Orthorhombic VW3Se8 from first principles

This crystal was built from NbW3Se8 (Pmm2; itself made from WSe2 by substitution) by replacing Nb by V.

The geometry is from r2SCAN+D3(BJ) (VASP, 500 eV cutoff) under symmetry constraints. Values from rev-vdW-DF2 (VASP) and optPBE-vdW (VASP) follow a separate relaxation.

Computing times, on virtual CPUs of a shared AMD EPYC server
Method | k-points | One run
r2SCAN+D3(BJ) (VASP) | 9×3×5 | not given
r2SCAN+D3(BJ) (GPAW) | 9×3×5 | 2.1 min on 8 CPUs
rev-vdW-DF2 (VASP) | 9×3×5 | not given
optPBE-vdW (VASP) | 9×3×5 | not given
One run is the wall time to compute the 12-atom cell from scratch, at fixed geometry with those k-points, plus any analysis of its bands, orbitals and charges, which differs between methods.

optPBE-vdW is a nonlocal van der Waals functional whose exchange was fitted to molecular dimers. The density of states is a broadened average over interpolated bands, and can be 20% or more from the value at the Fermi level itself.

The crystal is orthorhombic (Pmm2). Its primitive cell in POSCAR format:
VW3Se8
1.0
-3.3026 0 0
0 12.8962 0
0 0 -5.7301
Se V W
8 1 3
Direct
0.5 0.8754 0.8391
0 0.371 0.6671
0.5 0.1246 0.8391
0 0.629 0.6671
0 0.8742 0.3262
0.5 0.3712 0.1672
0 0.1258 0.3262
0.5 0.6288 0.1672
0.5 0 0.1748
0 0 0.6583
0.5 0.5 0.8338
0 0.5 0.334

Formation energy (eV/atom): r2SCAN+D3(BJ) gives −0.648, rev-vdW-DF2 gives −0.583, optPBE-vdW gives −0.561
Volume per atom (Å³): r2SCAN+D3(BJ) gives 20.34, rev-vdW-DF2 gives 20.38, optPBE-vdW gives 21.54
Density of states within 0.4 eV of E_F (states/eV per atom): r2SCAN+D3(BJ) gives 0.28, rev-vdW-DF2 gives 0.35, optPBE-vdW gives 0.35

It has no band gap in r2SCAN+D3(BJ), and the states at the Fermi level are mainly V d and W d. The tight-binding model GFN1-xTB disagrees on the volume per atom, giving 17.99 Å³. The hybrid HSE06+D3(BJ) in the program VASP has no result, as it failed a test of convergence.